Relaxed structures: GaN

Hydrostatic pressure was applied to GaN. The atoms and the lattice relaxed at each pressure.

GaN (P42/mnm), at 4 GPa, relaxed in r2SCAN (VASP):
{"group": "P4_2/mnm", "cell": {"a": 5.433, "c": 3.174}, "sites": [["Ga", "4f", 0.179, 0.179, 0], ["N", "4g", 0.1834, 0.8166, 0]]}

GaN (P42/mnm), at 4 GPa, relaxed in PBEsol (VASP):
{"group": "P4_2/mnm", "cell": {"a": 5.422, "c": 3.166}, "sites": [["Ga", "4f", 0.1797, 0.1797, 0], ["N", "4g", 0.183, 0.817, 0]]}

GaN (P42/mnm), at 8 GPa, relaxed in r2SCAN (VASP):
{"group": "P4_2/mnm", "cell": {"a": 5.39, "c": 3.162}, "sites": [["Ga", "4f", 0.1794, 0.1794, 0], ["N", "4g", 0.1838, 0.8162, 0]]}

GaN (P42/mnm), at 8 GPa, relaxed in PBEsol (VASP):
{"group": "P4_2/mnm", "cell": {"a": 5.379, "c": 3.153}, "sites": [["Ga", "4f", 0.1798, 0.1798, 0], ["N", "4g", 0.1834, 0.8166, 0]]}

GaN (P42/mnm), at 12 GPa, relaxed in r2SCAN (VASP):
{"group": "P4_2/mnm", "cell": {"a": 5.35, "c": 3.151}, "sites": [["Ga", "4f", 0.1796, 0.1796, 0], ["N", "4g", 0.1842, 0.8158, 0]]}

GaN (P42/mnm), at 12 GPa, relaxed in PBEsol (VASP):
{"group": "P4_2/mnm", "cell": {"a": 5.339, "c": 3.141}, "sites": [["Ga", "4f", 0.18, 0.18, 0], ["N", "4g", 0.1839, 0.8161, 0]]}
